Relaxed structures: AlBO3

In AlBO3, one Al atom in 8 was replaced by Mn or Ni. All runs used one cell of 40 atoms, in which the atoms and the lattice relaxed.

Mn substituting for Al in AlBO3 (R-3c), 1 in 8, spin-polarized, relaxed in r2SCAN (VASP):
{"group": "R-3", "cell": {"a": 8.97, "c": 13.833}, "sites": [["Al", "3b", 0, 0, 0.5], ["Al", "9d", 0, 0.5, 0.5], ["Al", "9e", 0, 0.5, 0], ["B", "6c", 0, 0, 0.2507], ["B", "18f", 0.003, 0.5011, 0.2487], ["Mn", "3a", 0, 0, 0], ["O", "18f", 0.0001, 0.846, 0.7493], ["O", "18f", 0.0007, 0.3472, 0.7487], ["O", "18f", 0.0107, 0.1768, 0.5829], ["O", "18f", 0.0127, 0.8281, 0.088]]}

Mn substituting for Al in AlBO3 (R-3c), 1 in 8, spin-polarized, relaxed in PBEsol (VASP):
{"group": "R-3", "cell": {"a": 8.989, "c": 13.811}, "sites": [["Al", "3b", 0, 0, 0.5], ["Al", "9d", 0, 0.5, 0.5], ["Al", "9e", 0, 0.5, 0], ["B", "6c", 0, 0, 0.2506], ["B", "18f", 0.0026, 0.5011, 0.2489], ["Mn", "3a", 0, 0, 0], ["O", "18f", 0.0001, 0.8459, 0.7495], ["O", "18f", 0.0005, 0.3468, 0.7489], ["O", "18f", 0.0108, 0.177, 0.583], ["O", "18f", 0.0127, 0.829, 0.0874]]}

Ni substituting for Al in AlBO3 (R-3c), 1 in 8, spin-polarized, relaxed in r2SCAN (VASP):
{"group": "R-3", "cell": {"a": 8.963, "c": 13.767}, "sites": [["Al", "3b", 0, 0, 0.5], ["Al", "9d", 0, 0.5, 0.5], ["Al", "9e", 0, 0.5, 0], ["B", "6c", 0, 0, 0.2499], ["B", "18f", 0.0017, 0.5005, 0.2494], ["Ni", "3a", 0, 0, 0], ["O", "18f", 0.0004, 0.1543, 0.2501], ["O", "18f", 0.0007, 0.3469, 0.7485], ["O", "18f", 0.0112, 0.1774, 0.5831], ["O", "18f", 0.0121, 0.8286, 0.087]]}

Ni substituting for Al in AlBO3 (R-3c), 1 in 8, spin-polarized, relaxed in PBEsol (VASP) (doubtful):
{"group": "R-3", "cell": {"a": 8.965, "c": 13.741}, "sites": [["Al", "3b", 0, 0, 0.5], ["Al", "9d", 0, 0.5, 0.5], ["Al", "9e", 0, 0.5, 0], ["B", "6c", 0, 0, 0.2498], ["B", "18f", 0.0004, 0.5011, 0.2504], ["Ni", "3a", 0, 0, 0], ["O", "18f", 0.0001, 0.1545, 0.2501], ["O", "18f", 0.0002, 0.3452, 0.7494], ["O", "18f", 0.012, 0.8305, 0.0847], ["O", "18f", 0.0124, 0.1786, 0.5833]]}
